Relaxed structures: B2NAs

In a sheet of B2NAs, every As atom was replaced by P or Sb. Each began in the structure of B2NAs, and the atoms and the in-plane lattice relaxed within its symmetry.

A sheet of B2NAs, relaxed in r2SCAN (VASP):
8
Lattice="5.0045 0 0 0 5.1092 0 0 0 15.211" pbc="T T F"
As 0.42 1.277 6.48
B 2.251 1.277 7.385
N 2.936 0 7.605
B 4.396 0 7.605
N 2.936 2.555 7.605
B 4.396 2.555 7.605
B 2.251 3.832 7.826
As 0.42 3.832 8.731

A sheet of B2NAs, relaxed in PBEsol (GPAW):
8
Lattice="5.0096 0 0 0 5.0969 0 0 0 15.211" pbc="T T F"
As 0.423 1.274 6.478
B 2.251 1.274 7.388
N 2.938 0 7.605
B 4.401 0 7.605
N 2.938 2.548 7.605
B 4.401 2.548 7.605
B 2.251 3.823 7.823
As 0.423 3.823 8.733

A sheet of B2NAs, relaxed in LDA (Quantum ESPRESSO):
8
Lattice="4.9848 0 0 0 5.0709 0 0 0 15.211" pbc="T T F"
As 0.422 1.268 6.492
B 2.241 1.268 7.391
N 2.924 0 7.605
B 4.378 0 7.605
N 2.924 2.535 7.605
B 4.378 2.535 7.605
B 2.241 3.803 7.82
As 0.422 3.803 8.719

A sheet of B2NP, relaxed in r2SCAN (VASP):
8
Lattice="4.8943 0 0 0 5.1346 0 0 0 15.2466" pbc="T T F"
P 0.409 1.284 6.678
B 2.179 1.284 7.424
N 2.866 0 7.623
B 4.328 0 7.623
N 2.866 2.567 7.623
B 4.328 2.567 7.623
B 2.179 3.851 7.822
P 0.409 3.851 8.568

A sheet of B2NP, relaxed in PBEsol (GPAW):
8
Lattice="4.8994 0 0 0 5.1255 0 0 0 15.2466" pbc="T T F"
P 0.412 1.281 6.674
B 2.18 1.281 7.427
N 2.869 0 7.623
B 4.332 0 7.623
N 2.869 2.563 7.623
B 4.332 2.563 7.623
B 2.18 3.844 7.82
P 0.412 3.844 8.573

A sheet of B2NSb, relaxed in r2SCAN (VASP):
8
Lattice="5.2971 0 0 0 5.0724 0 0 0 15.3878" pbc="T T F"
Sb 0.457 1.268 6.296
B 2.431 1.268 7.449
N 3.118 0 7.694
B 4.581 0 7.694
N 3.118 2.536 7.694
B 4.581 2.536 7.694
B 2.431 3.804 7.938
Sb 0.457 3.804 9.091

A sheet of B2NSb, relaxed in PBEsol (GPAW):
8
Lattice="5.2917 0 0 0 5.0566 0 0 0 15.3878" pbc="T T F"
Sb 0.46 1.264 6.322
B 2.422 1.264 7.457
N 3.115 0 7.694
B 4.58 0 7.694
N 3.115 2.528 7.694
B 4.58 2.528 7.694
B 2.422 3.792 7.93
Sb 0.46 3.792 9.066

A sheet of B2NSb, relaxed in LDA (Quantum ESPRESSO):
8
Lattice="5.2671 0 0 0 5.0276 0 0 0 15.3878" pbc="T T F"
Sb 0.459 1.257 6.333
B 2.412 1.257 7.46
N 3.1 0 7.694
B 4.556 0 7.694
N 3.1 2.514 7.694
B 4.556 2.514 7.694
B 2.412 3.771 7.928
Sb 0.459 3.771 9.055

A sheet of B2NP, held on the lattice of B2NAs, relaxed in r2SCAN (VASP):
8
Lattice="5.0045 0 0 0 5.1092 0 0 0 15.211" pbc="T T F"
P 0.421 1.277 6.688
B 2.234 1.277 7.417
N 2.936 0 7.605
B 4.412 0 7.605
N 2.936 2.555 7.605
B 4.412 2.555 7.605
B 2.234 3.832 7.794
P 0.421 3.832 8.523

A sheet of B2NP, held on the lattice of B2NAs, relaxed in PBEsol (GPAW):
8
Lattice="5.0096 0 0 0 5.0969 0 0 0 15.211" pbc="T T F"
P 0.425 1.274 6.684
B 2.234 1.274 7.419
N 2.939 0 7.605
B 4.415 0 7.605
N 2.939 2.548 7.605
B 4.415 2.548 7.605
B 2.234 3.823 7.792
P 0.425 3.823 8.527
